HfZrRh2P2 (R3m)

This crystal was modelled from HfZrRh2Sb2 (R3m) by replacing Sb by P.

VASP relaxed the cell in r2SCAN, with PBE PAW potentials (P, Zr_sv, Rh_pv, Hf_pv), a 450 eV cutoff, Gaussian smearing of 0.02 eV. That geometry also served for G0W0@r2SCAN (VASP).

Computing times, on virtual CPUs of a shared Intel Xeon server
Method | k-points | One run
r2SCAN (VASP) | 6×6×6 | not given
rMGGAC (VASP) | 6×6×6 | not given
LAK (VASP) | 6×6×6 | not given
HSEsol (VASP) | 4×4×4 | not given
HSE06 (VASP) | 4×4×4 | not given
G0W0@r2SCAN (VASP) | 4×4×4 | not given
evGW0@r2SCAN (VASP) | 3×3×3 | not given
PBEsol+DMFT (w2dynamics) | 10×10×10 | 9.9 min on 8 CPUs
One run is the wall time to compute the 6-atom cell from scratch, at fixed geometry with those k-points, plus any analysis of its bands, orbitals and charges, which differs between methods. Semilocal runs correct the energies, forces and stresses of HSE06 (VASP) for a coarse k-mesh, and a single run's time leaves them out. DMFT's k-points and times are for primitive cells, which can have fewer atoms, and one run covers its bands and all the iterations of its loop.

The G0W0@r2SCAN gap is rough, as its basis and k-mesh aren't fully converged. The formation energy's elemental references include orthorhombic P. A mobility here is the drift mobility that phonons alone allow, with no impurities, defects or alloy disorder; a Hall mobility can be 0.6 to 2 times that. It is from the Boltzmann equation at the r2SCAN geometry, with bands fitted to a separate HSE06 run and spin–orbit coupling added. The phonons and couplings are PBEsol's, as the program for them takes no meta-GGA. The phonons are adjusted to match the speeds of sound and zone-centre vibrations of r2SCAN (VASP), and PBEsol's permittivity is lowered by a rule tuned to measured ones. In tests with r2SCAN the mobility was 0.7 to 1.2 times the highest measured one for the purest crystals (Si, Ge, GaAs and InP). Across 33 crystals this ratio was typically 1.3, as it was with PBEsol, and between 0.8 and 5 in four cases out of five. A change of under about 10% can be numerical.

The crystal is trigonal, R3m (No. 160, hexagonal axes), with a = 4.201 Å, c = 20.588 Å. Its sites are Zr 3a (0, 0, 0.4999); Rh 3a (0, 0, 0.1242), 3a (0, 0, 0.6255); P 3a (0, 0, 0.2507), 3a (0, 0, 0.7491); Hf 3a (0, 0, 0.9999).

Property | Method and value
Band gap (eV) | r2SCAN gives 1.53, G0W0@r2SCAN gives 1.66
Formation energy (eV/atom) | r2SCAN gives −1.152
Volume per atom (Å³) | r2SCAN gives 17.48
Electron mobility at 300 K (mean over directions), in cm²/(V s) | r2SCAN gives 168.5

In r2SCAN the gap is indirect; the valence edge is mainly Zr d and Hf d. The self-consistent evGW0@r2SCAN in the program VASP gives a band gap of 1.63 eV. Dynamical mean-field theory (PBEsol+DMFT in w2dynamics; U = 4.5 eV and J = 0.67 eV on Rh d; a static U of 2 eV on P p) describes the paramagnet at 600 K. Such results depend on U and J, and a gap is typically 0.6 eV off. The paramagnet is an insulator, whose states are 29% Rh d just below the gap and 23% just above. It has a gap of about 1.3 eV and no large unscreened d moment.

At 0 K, r2SCAN finds no imaginary vibration at the zone centre.